Relaxed structures: HgB2C8N8

In HgB2C8N8, every N atom was replaced by P or As. Each began in the structure of HgB2C8N8, and the atoms and the lattice relaxed within its symmetry.

HgB2C8N8 (P-3m1), relaxed in optB86b-vdW (VASP):
{"group": "P-3m1", "cell": {"a": 7.822, "c": 5.896}, "sites": [["B", "2d", "1/3", "2/3", 0.6095], ["C", "2d", "1/3", "2/3", 0.3408], ["C", "6i", 0.2231, 0.4462, 0.7007], ["Hg", "1a", 0, 0, 0], ["N", "2d", "1/3", "2/3", 0.1434], ["N", "6i", 0.1418, 0.2836, 0.7626]]}

HgB2C8N8 (P-3m1), relaxed in rev-vdW-DF2 (CP2K):
{"group": "P-3m1", "cell": {"a": 7.865, "c": 5.922}, "sites": [["B", "2d", "1/3", "2/3", 0.617], ["C", "2d", "1/3", "2/3", 0.3502], ["C", "6i", 0.2238, 0.4475, 0.7066], ["Hg", "1a", 0, 0, 0], ["N", "2d", "1/3", "2/3", 0.1532], ["N", "6i", 0.1422, 0.2844, 0.7646]]}

HgB2C8P8 (P-3m1), unstable to distortion according to a learned potential, relaxed in rVV10 (our DFT code):
{"group": "P-3m1", "cell": {"a": 8.9, "c": 6.68}, "sites": [["B", "2d", "1/3", "2/3", 0.6667], ["C", "2d", "1/3", "2/3", 0.4273], ["C", "6i", 0.2341, 0.4682, 0.724], ["Hg", "1a", 0, 0, 0], ["P", "2d", "1/3", "2/3", 0.1923], ["P", "6i", 0.132, 0.264, 0.7066]]}

HgB2C8P8 (P-3m1), unstable to distortion according to a learned potential, relaxed in HSE06+D3(BJ) (our DFT code):
{"group": "P-3m1", "cell": {"a": 8.815, "c": 6.603}, "sites": [["B", "2d", "1/3", "2/3", 0.6662], ["C", "2d", "1/3", "2/3", 0.4262], ["C", "6i", 0.2339, 0.4678, 0.7262], ["Hg", "1a", 0, 0, 0], ["P", "2d", "1/3", "2/3", 0.1922], ["P", "6i", 0.1322, 0.2644, 0.7167]]}

HgB2C8As8 (P-3m1), unstable to distortion according to a learned potential, relaxed in rVV10 (our DFT code):
{"group": "P-3m1", "cell": {"a": 9.224, "c": 6.783}, "sites": [["As", "2d", "1/3", "2/3", 0.1883], ["As", "6i", 0.1315, 0.2631, 0.6972], ["B", "2d", "1/3", "2/3", 0.6743], ["C", "2d", "1/3", "2/3", 0.4387], ["C", "6i", 0.2374, 0.4748, 0.7275], ["Hg", "1a", 0, 0, 0]]}

HgB2C8As8 (P-3m1), unstable to distortion according to a learned potential, relaxed in optB86b-vdW (VASP):
{"group": "P-3m1", "cell": {"a": 9.141, "c": 6.772}, "sites": [["As", "2d", "1/3", "2/3", 0.198], ["As", "6i", 0.1297, 0.2594, 0.6981], ["B", "2d", "1/3", "2/3", 0.6844], ["C", "2d", "1/3", "2/3", 0.4488], ["C", "6i", 0.2363, 0.4727, 0.7339], ["Hg", "1a", 0, 0, 0]]}

HgB2C8As8 (P-3m1), unstable to distortion according to a learned potential, relaxed in HSE06+D3(BJ) (our DFT code):
{"group": "P-3m1", "cell": {"a": 9.092, "c": 6.752}, "sites": [["As", "2d", "1/3", "2/3", 0.2023], ["As", "6i", 0.1313, 0.2625, 0.7105], ["B", "2d", "1/3", "2/3", 0.6831], ["C", "2d", "1/3", "2/3", 0.4483], ["C", "6i", 0.2366, 0.4731, 0.7368], ["Hg", "1a", 0, 0, 0]]}

HgB2C8As8 (P-3m1), unstable to distortion according to a learned potential, relaxed in rev-vdW-DF2 (CP2K):
{"group": "P-3m1", "cell": {"a": 9.149, "c": 6.805}, "sites": [["As", "2d", "1/3", "2/3", 0.2052], ["As", "6i", 0.1303, 0.2606, 0.6976], ["B", "2d", "1/3", "2/3", 0.6878], ["C", "2d", "1/3", "2/3", 0.4546], ["C", "6i", 0.2366, 0.4732, 0.7353], ["Hg", "1a", 0, 0, 0]]}
